Relaxed structures: CoPt2O6

The outermost plane of O on both faces of a (10-10) film of CoPt2O6 was replaced by S or Se. The film has 27 atoms in its cell. They relaxed, at the in-plane lattice that an earlier step gave it.

A (10-10) film of CoPt2O6, about 13 Å thick (on the ordered crystal's own axes), spin-polarized, relaxed in PBEsol:
27
Lattice="5.0893 0 0 0 4.0974 0 0 0 24.7871" pbc="T T F"
O 1.594 0.973 6.581
O 3.495 3.125 6.581
Pt 0 2.049 6.671
Co 2.545 0 7.942
O 4.167 0.941 8.038
O 0.922 3.156 8.038
O 1.677 0.96 9.486
Pt 0 2.049 9.472
O 3.412 3.137 9.486
O 4.234 1.019 10.916
Pt 2.545 2.049 10.911
O 0.856 3.079 10.916
Co 0 0 12.394
O 1.731 1.007 12.394
O 3.358 3.09 12.394
O 4.234 1.019 13.871
Pt 2.545 2.049 13.876
O 0.856 3.079 13.871
O 1.677 0.96 15.301
Pt 0 2.049 15.315
O 3.412 3.137 15.301
O 4.167 0.941 16.749
O 0.922 3.156 16.749
Co 2.545 0 16.846
Pt 0 2.049 18.116
O 1.594 0.973 18.206
O 3.495 3.125 18.206

A (10-10) film of CoPt2O6, about 13 Å thick (on the ordered crystal's own axes), spin-polarized, relaxed in r2SCAN (doubtful):
27
Lattice="5.0893 0 0 0 4.0974 0 0 0 24.7871" pbc="T T F"
O 1.558 0.938 6.442
O 3.531 3.159 6.442
Pt 0 2.049 6.511
Co 2.545 0 7.768
O 4.221 1.037 7.941
O 0.869 3.061 7.941
O 1.689 1.002 9.44
Pt 0 2.049 9.433
O 3.4 3.095 9.44
O 4.235 1.027 10.894
Pt 2.545 2.049 10.904
O 0.854 3.07 10.894
Co 0 0 12.394
O 1.727 1.012 12.394
O 3.362 3.085 12.394
O 4.235 1.027 13.893
Pt 2.545 2.049 13.883
O 0.854 3.07 13.893
O 1.689 1.002 15.347
O 3.4 3.095 15.347
Pt 0 2.049 15.354
O 4.221 1.037 16.846
O 0.869 3.061 16.846
Co 2.545 0 17.019
O 1.558 0.938 18.345
Pt 0 2.049 18.276
O 3.531 3.159 18.345

A (10-10) film of CoPt2O6, about 13 Å thick (on the ordered crystal's own axes), with S for the outermost O, spin-polarized, relaxed in PBEsol:
27
Lattice="5.0893 0 0 0 4.0974 0 0 0 24.6238" pbc="T T F"
S 3.512 1.719 4.678
S 1.577 2.378 4.678
Pt 0 2.049 6.265
O 4.017 1.144 7.744
O 1.072 2.954 7.744
Co 2.545 0 8.146
Pt 0 2.049 9.289
O 1.653 0.989 9.43
O 3.437 3.109 9.43
O 4.241 1.036 10.784
O 0.849 3.061 10.784
Pt 2.545 2.049 10.856
Co 0 0 12.312
O 1.7 0.994 12.312
O 3.39 3.104 12.312
O 4.241 1.036 13.84
Pt 2.545 2.049 13.768
O 0.849 3.061 13.84
O 1.653 0.989 15.194
O 3.437 3.109 15.194
Pt 0 2.049 15.334
Co 2.545 0 16.478
O 4.017 1.144 16.879
O 1.072 2.954 16.879
Pt 0 2.049 18.359
S 3.512 1.719 19.946
S 1.577 2.378 19.946

A (10-10) film of CoPt2O6, about 13 Å thick (on the ordered crystal's own axes), with S for the outermost O, spin-polarized, relaxed in r2SCAN:
27
Lattice="5.0893 0 0 0 4.0974 0 0 0 24.6238" pbc="T T F"
S 3.507 1.717 4.596
S 1.582 2.381 4.596
Pt 0 2.049 6.201
O 4.015 1.156 7.696
O 1.074 2.941 7.696
Co 2.545 0 8.121
Pt 0 2.049 9.268
O 1.658 0.998 9.405
O 3.432 3.099 9.405
O 4.247 1.05 10.771
Pt 2.545 2.049 10.847
O 0.843 3.048 10.771
Co 0 0 12.312
O 1.711 1.006 12.312
O 3.378 3.092 12.312
Pt 2.545 2.049 13.777
O 4.247 1.05 13.853
O 0.843 3.048 13.853
O 1.658 0.998 15.218
O 3.432 3.099 15.218
Pt 0 2.049 15.356
Co 2.545 0 16.503
O 4.015 1.156 16.928
O 1.074 2.941 16.928
Pt 0 2.049 18.423
S 3.507 1.717 20.028
S 1.582 2.381 20.028

A (10-10) film of CoPt2O6, about 13 Å thick (on the ordered crystal's own axes), with Se for the outermost O, spin-polarized, relaxed in PBEsol:
27
Lattice="5.0893 0 0 0 4.0974 0 0 0 24.6238" pbc="T T F"
Se 3.481 1.301 4.693
Se 1.609 2.796 4.693
Pt 0 2.049 6.269
O 4.045 1.116 7.762
O 1.044 2.981 7.762
Co 2.545 0 8.131
Pt 0 2.049 9.292
O 1.656 0.992 9.426
O 3.434 3.106 9.426
O 4.24 1.032 10.787
O 0.849 3.065 10.787
Pt 2.545 2.049 10.854
Co 0 0 12.312
O 1.703 0.995 12.312
O 3.386 3.102 12.312
O 4.24 1.032 13.836
Pt 2.545 2.049 13.769
O 0.849 3.065 13.836
O 1.656 0.992 15.198
O 3.434 3.106 15.198
Pt 0 2.049 15.332
Co 2.545 0 16.493
O 4.045 1.116 16.861
O 1.044 2.981 16.861
Pt 0 2.049 18.355
Se 3.481 1.301 19.931
Se 1.609 2.796 19.931

A (10-10) film of CoPt2O6, about 13 Å thick (on the ordered crystal's own axes), with Se for the outermost O, spin-polarized, relaxed in r2SCAN:
27
Lattice="5.0893 0 0 0 4.0974 0 0 0 24.6238" pbc="T T F"
Se 3.494 1.3 4.601
Se 1.595 2.797 4.601
Pt 0 2.049 6.195
O 4.042 1.129 7.711
O 1.047 2.968 7.711
Co 2.545 0 8.108
Pt 0 2.049 9.264
O 1.661 0.999 9.405
O 3.429 3.098 9.405
O 4.249 1.05 10.777
Pt 2.545 2.049 10.845
O 0.84 3.047 10.777
Co 0 0 12.312
O 1.722 1.002 12.312
O 3.367 3.095 12.312
O 4.249 1.05 13.846
Pt 2.545 2.049 13.778
O 0.84 3.047 13.846
O 1.661 0.999 15.219
O 3.429 3.098 15.219
Pt 0 2.049 15.359
Co 2.545 0 16.515
O 4.042 1.129 16.912
O 1.047 2.968 16.912
Pt 0 2.049 18.429
Se 3.494 1.3 20.023
Se 1.595 2.797 20.023
